Relaxed structures: BeSnAs2

Films of BeSnAs2 with (11-20) faces were cut to different thicknesses. Each has the bulk's composition, and bare surfaces. Indices refer to the conventional cell of the ordered crystal (R3m). The in-plane lattice was held at the bulk's, and all atoms relaxed.

BeSnAs2 (R3m), relaxed in LDA (VASP):
{"group": "R3m", "cell": {"a": 3.93, "c": 19.389}, "sites": [["As", "3a", 0, 0, 0.11], ["As", "3a", 0, 0, 0.6401], ["Be", "3a", 0, 0, 0.9919], ["Sn", "3a", 0, 0, 0.5081]]}

The (11-20) surface of BeSnAs2 (R3m), 3.9 Å film, relaxed in LDA (VASP):
8
Lattice="6.8497 -0.0001 0 -2.2551 6.4232 0 0 0 14.9652" pbc="T T F"
As 3.822 2.467 6.252
As -1.141 5.312 6.36
Sn 3.16 0.136 7.148
Be 5.624 3.326 7.288
Be 6.752 0.114 7.677
Sn 2.033 3.348 7.817
As -0.014 2.1 8.605
As 2.695 5.678 8.713

The (11-20) surface of BeSnAs2 (R3m), 5.9 Å film, relaxed in LDA (VASP):
12
Lattice="6.8497 -0.0001 0 -2.2551 6.4232 0 0 0 16.9304" pbc="T T F"
As 3.607 2.602 6.198
As -1.326 5.435 6.404
Sn 3.186 0.112 6.742
Be 5.578 3.3 7.037
As -0.075 2.15 8.465
Sn 2.362 3.077 8.465
As 2.767 5.689 8.465
Be -1.851 6.331 8.465
Be 5.578 3.3 9.893
Sn 3.186 0.112 10.188
As -1.326 5.435 10.527
As 3.607 2.602 10.733

The (11-20) surface of BeSnAs2 (R3m), 7.9 Å film, relaxed in LDA (VASP):
16
Lattice="6.8497 -0.0001 0 -2.2551 6.4232 0 0 0 18.8956" pbc="T T F"
As 3.643 2.584 6.17
As -1.373 5.448 6.431
Sn 3.115 0.125 6.776
Be 5.571 3.327 7.086
Sn 2.294 3.126 8.331
As 2.673 5.705 8.445
As -0.107 2.199 8.532
Be -1.99 6.389 8.459
Be -0.862 3.178 10.436
As -1.235 5.41 10.364
As 3.8 2.493 10.451
Sn 1.166 6.338 10.565
Be 6.699 0.115 11.81
Sn 1.988 3.337 12.12
As -0.246 2.237 12.465
As 2.515 5.796 12.726
